Sc4AsSbBi2 (P2/m)

The starting structure is a calculated one from the Alexandria database (agm004837522).

Method
r2SCAN: meta-GGA DFT (our DFT code), gave the structure
PBEsol: plane-wave DFT (our DFT code), relaxed for itself
PET-MAD-S 1.6: machine-learned potential, relaxed for itself

Computing times, on virtual CPUs of a shared AMD EPYC server
Method | k-points | One run
r2SCAN (our DFT code) | 6×9×6 | 1.8 min on 1 CPU
PBEsol (our DFT code) | 6×9×6 | 78 s on 1 CPU
r2SCAN+SOC (our DFT code) | 6×9×6 | 1.7 min on 4 CPUs
TM (VASP) | 6×9×6 | not given
HSE06 (our DFT code) | 5×7×5 | 50 s on 6 CPUs
PET-MAD-S 1.6 | n/a | under 1 s on 1 CPU
One run is the wall time to compute the 8-atom cell from scratch, at fixed geometry with those k-points, plus any analysis of its bands, orbitals and charges, which differs between methods.

The density of states is a broadened average over interpolated bands, and can be 20% or more from the value at the Fermi level itself.

Structure
{"space_group": "P2/m (No. 10)", "abc_angstrom": [7.149, 4.114, 7.191], "angles": [90, 109.24, 90], "sites": [["Sc", "2m", 0.2559, 0, 0.7355], ["Sc", "2n", 0.2663, 0.5, 0.2704], ["As", "1g", 0.5, 0, 0.5], ["Sb", "1f", 0, 0.5, 0.5], ["Bi", "1a", 0, 0, 0], ["Bi", "1e", 0.5, 0.5, 0]]}

Properties
Property | r2SCAN | PBEsol | PET-MAD-S 1.6
Formation energy (eV/atom) | −1.090 | −0.946 | −1.096
Volume per atom (Å³) | 24.96 | 24.07 | 24.99
Bulk modulus (GPa) | n/a | 73 | 64
Density of states at E_F (states/eV per atom) | 0.16 | 0.21 | n/a
Shear modulus (GPa) | n/a | 37 | 39
Debye temperature from elasticity (K) | n/a | 268 | 274
Highest phonon at Γ (cm⁻¹) | 256 | 252 | 235

It has no band gap in r2SCAN, and the states at the Fermi level are mainly Sc d. It has none in HSE06 either.

Stability
At 0 K, r2SCAN finds no imaginary vibration at the zone centre.